Relaxed structures: Cd2Hg2ZnS5

Films of Cd2Hg2ZnS5 with (100) faces were cut to different thicknesses. Each has the bulk's composition, and bare surfaces. Indices refer to the conventional cell of the ordered crystal (Imm2). On the tetragonal axes of the simpler crystal in which Cd and Hg aren't told apart, (100) is of the type {100}. The in-plane lattice was held at the bulk's, and all atoms relaxed.

Cd2Hg2ZnS5 (Imm2), relaxed in revPBE+D3 (SIESTA):
{"group": "Imm2", "cell": {"a": 4.073, "b": 4.076, "c": 29.188}, "sites": [["Cd", "2b", 0, 0.5, 0.2061], ["Cd", "2b", 0, 0.5, 0.998], ["Hg", "2b", 0, 0.5, 0.394], ["Hg", "2b", 0, 0.5, 0.6021], ["S", "2a", 0, 0, 0.1551], ["S", "2a", 0, 0, 0.3413], ["S", "2a", 0, 0, 0.5492], ["S", "2a", 0, 0, 0.7576], ["S", "2a", 0, 0, 0.947], ["Zn", "2b", 0, 0.5, 0.7996]]}

The (100) surface of Cd2Hg2ZnS5 (Imm2), 4.1 Å film, relaxed in PBEsol (VASP):
20
Lattice="4.0598 0 0 0 28.9814 0 0 0 15.0283" pbc="T T F"
S 0 9.878 6.199
S 0 15.759 6.282
S 0 27.3 6.282
S 0 4.356 6.409
S 0 21.387 6.413
Cd 2.03 8.802 7.087
Zn 2.03 20.536 7.141
Cd 2.03 14.703 7.198
Hg 2.03 26.215 7.219
Hg 2.03 3.216 7.272
Cd 0 0.213 7.83
Hg 0 11.724 7.809
Hg 0 17.707 7.757
Zn 0 6.046 7.887
Cd 0 23.292 7.941
S 2.03 6.896 8.615
S 2.03 18.847 8.619
S 2.03 1.268 8.747
S 2.03 12.809 8.746
S 2.03 24.369 8.829

The (100) surface of Cd2Hg2ZnS5 (Imm2), 4.1 Å film, relaxed in revPBE+D3 (SIESTA):
20
Lattice="4.0769 0 0 0 29.1822 0 0 0 15.0283" pbc="T T F"
S 0 9.899 6.183
S 0 15.933 6.205
S 0 21.494 6.213
S 0 27.534 6.179
S 0 4.47 6.262
Zn 2.038 20.624 7.071
Hg 2.038 3.268 7.221
Cd 2.038 8.78 7.161
Cd 2.038 14.826 7.205
Hg 2.038 26.378 7.193
Cd 0 0.235 7.823
Hg 0 11.787 7.835
Hg 0 17.859 7.808
Cd 0 23.371 7.867
Zn 0 6.032 7.957
S 2.038 1.342 8.823
S 2.038 6.903 8.816
S 2.038 12.943 8.849
S 2.038 19.061 8.767
S 2.038 24.49 8.845

The (100) surface of Cd2Hg2ZnS5 (Imm2), 6.1 Å film, relaxed in PBEsol (VASP):
30
Lattice="4.0598 0 0 0 28.9814 0 0 0 17.0566" pbc="T T F"
S 0 10.089 6.275
S 0 15.983 6.281
S 0 27.502 6.336
S 0 21.392 6.392
S 0 4.628 6.469
Cd 2.03 8.844 6.838
Cd 2.03 14.734 6.845
Hg 2.03 3.327 6.948
Zn 2.03 20.444 6.937
Hg 2.03 26.238 6.912
S 2.03 1.363 8.528
Zn 0 5.729 8.528
S 2.03 7 8.528
Hg 0 11.281 8.528
S 2.03 12.892 8.528
Hg 0 17.182 8.528
S 2.03 18.793 8.528
Cd 0 22.758 8.528
S 2.03 24.308 8.528
Cd 0 28.791 8.528
Hg 2.03 3.327 10.109
Zn 2.03 20.444 10.12
Hg 2.03 26.238 10.144
Cd 2.03 8.844 10.218
Cd 2.03 14.734 10.211
S 0 4.628 10.588
S 0 21.392 10.665
S 0 27.502 10.72
S 0 10.089 10.781
S 0 15.983 10.775

The (100) surface of Cd2Hg2ZnS5 (Imm2), 6.1 Å film, relaxed in revPBE+D3 (SIESTA):
30
Lattice="4.0769 0 0 0 29.1822 0 0 0 17.0566" pbc="T T F"
S 0 10.171 6.191
S 0 16.126 6.204
S 0 27.765 6.246
S 0 21.616 6.298
S 0 4.716 6.369
Cd 2.038 8.815 6.714
Cd 2.038 14.771 6.741
Zn 2.038 20.552 6.84
Hg 2.038 26.381 6.805
Hg 2.038 3.315 6.851
S 2.038 1.389 8.528
Zn 0 5.759 8.528
S 2.038 7.054 8.528
Hg 0 11.327 8.528
S 2.038 12.986 8.528
Hg 0 17.301 8.528
S 2.038 18.948 8.528
Cd 0 22.917 8.528
S 2.038 24.496 8.528
Cd 0 28.987 8.528
Hg 2.038 3.315 10.206
Zn 2.038 20.552 10.217
Cd 2.038 8.815 10.342
Cd 2.038 14.771 10.316
Hg 2.038 26.381 10.251
S 0 4.716 10.687
S 0 21.616 10.759
S 0 27.765 10.811
S 0 10.171 10.865
S 0 16.126 10.853

The (100) surface of Cd2Hg2ZnS5 (Imm2), 8.1 Å film, relaxed in PBEsol (VASP):
40
Lattice="4.0598 0 0 0 28.9814 0 0 0 19.0848" pbc="T T F"
S 0 9.999 6.249
S 0 27.45 6.196
S 0 15.94 6.295
S 0 21.384 6.356
S 0 4.59 6.461
Cd 2.03 8.833 7.013
Zn 2.03 20.531 7.031
Hg 2.03 26.28 6.981
Hg 2.03 3.345 7.105
Cd 2.03 14.795 7.092
Cd 0 28.914 8.211
Hg 0 11.459 8.252
Hg 0 17.434 8.274
Cd 0 22.95 8.308
Zn 0 5.755 8.436
S 2.03 1.383 8.605
S 2.03 6.978 8.633
S 2.03 24.416 8.607
S 2.03 12.937 8.71
S 2.03 18.93 8.665
S 0 4.439 10.42
S 0 27.428 10.375
S 0 9.926 10.478
S 0 15.874 10.48
S 0 21.469 10.452
Zn 2.03 20.245 10.649
Hg 2.03 2.943 10.81
Cd 2.03 8.459 10.777
Hg 2.03 25.95 10.833
Cd 2.03 14.423 10.874
Cd 0 0.305 11.992
Hg 0 17.836 11.98
Zn 0 6.041 12.053
Hg 0 11.789 12.104
Cd 0 23.324 12.072
S 2.03 19.081 12.624
S 2.03 6.894 12.729
S 2.03 1.449 12.79
S 2.03 24.49 12.836
S 2.03 12.96 12.888

The (100) surface of Cd2Hg2ZnS5 (Imm2), 8.1 Å film, relaxed in revPBE+D3 (SIESTA):
40
Lattice="4.0769 0 0 0 29.1822 0 0 0 19.0848" pbc="T T F"
S 0 10.07 6.129
S 0 27.6 6.14
S 0 15.973 6.188
S 0 21.548 6.223
S 0 4.617 6.411
Cd 2.038 8.864 7.005
Zn 2.038 20.646 6.992
Hg 2.038 26.394 7.102
Hg 2.038 3.335 7.225
Cd 2.038 14.831 7.163
Cd 0 0.049 8.05
Hg 0 11.636 8.105
Hg 0 17.655 8.056
Cd 0 23.142 8.204
Zn 0 5.863 8.388
S 2.038 7.048 8.709
S 2.038 19.06 8.686
S 2.038 1.373 8.784
S 2.038 24.528 8.763
S 2.038 13 8.853
S 0 27.591 10.231
S 0 9.937 10.322
S 0 15.964 10.301
S 0 4.469 10.399
S 0 21.639 10.376
Zn 2.038 20.454 10.696
Cd 2.038 8.551 10.881
Hg 2.038 3.063 11.029
Cd 2.038 14.64 11.035
Hg 2.038 26.227 10.98
Cd 0 0.239 11.922
Hg 0 17.927 11.86
Hg 0 11.803 11.983
Zn 0 6.055 12.093
Cd 0 23.455 12.08
S 2.038 19.208 12.674
S 2.038 1.382 12.896
S 2.038 6.957 12.862
S 2.038 13.009 12.945
S 2.038 24.661 12.956
